Computed properties of LaSc2Ga4 (Immm)

The starting structure is a calculated one from the Alexandria database (agm005969094).

The geometry is from r2SCAN (our DFT code, 500 eV cutoff) under symmetry constraints. Single-point runs followed with the hybrid HSE06 (our DFT code). Values from PBEsol (our DFT code) and the machine-learned potential PET-MAD-S 1.6 follow a separate relaxation.

Computing times, on virtual CPUs of a shared AMD EPYC server
Method | k-points | One run
r2SCAN (our DFT code) | 9×9×9 | 90 s on 1 CPU
r2SCAN (VASP) | 9×9×9 | not given
PBEsol (our DFT code) | 9×9×9 | 78 s on 1 CPU
HSE06 (our DFT code) | 9×9×9 | 42 s on 16 CPUs
PET-MAD-S 1.6 | n/a | under 1 s on 1 CPU
One run is the wall time to compute the 7-atom cell from scratch, at fixed geometry with those k-points, plus any analysis of its bands, orbitals and charges, which differs between methods.

HSE06 tends to make a metal's bands too wide and its moments too large, so a GGA is often nearer to measurement. The density of states is a broadened average over interpolated bands, and can be 20% or more from the value at the Fermi level itself.

data_LaSc2Ga4
_symmetry_space_group_name_H-M 'Immm'
_symmetry_Int_Tables_number 71
_cell_length_a 4.087
_cell_length_b 4.227
_cell_length_c 17.631
_cell_angle_alpha 90
_cell_angle_beta 90
_cell_angle_gamma 90
loop_
_atom_site_label
_atom_site_fract_x
_atom_site_fract_y
_atom_site_fract_z
Sc1 0.5 0 0.1858
Ga1 0 0 0.4274
Ga2 0 0.5 0.1545
La1 0 0 0

At 0 K, PBEsol finds no imaginary vibration at the zone centre.

Formation energy (eV/atom): r2SCAN gives −0.710, PBEsol gives −0.637, PET-MAD-S 1.6 gives −0.718
Volume per atom (Å³): r2SCAN gives 21.76, PBEsol gives 21.08, PET-MAD-S 1.6 gives 21.69
Bulk modulus (GPa): PBEsol gives 77, PET-MAD-S 1.6 gives 67
Density of states at E_F (states/eV per atom): r2SCAN gives 0.52, HSE06 gives 0.42, PBEsol gives 0.66
Shear modulus (GPa): PBEsol gives 48, PET-MAD-S 1.6 gives 46
Debye temperature from elasticity (K): PBEsol gives 346, PET-MAD-S 1.6 gives 341
Highest phonon at Γ (cm⁻¹): PBEsol gives 244, PET-MAD-S 1.6 gives 219

It has no band gap in r2SCAN. It has none in HSE06 either.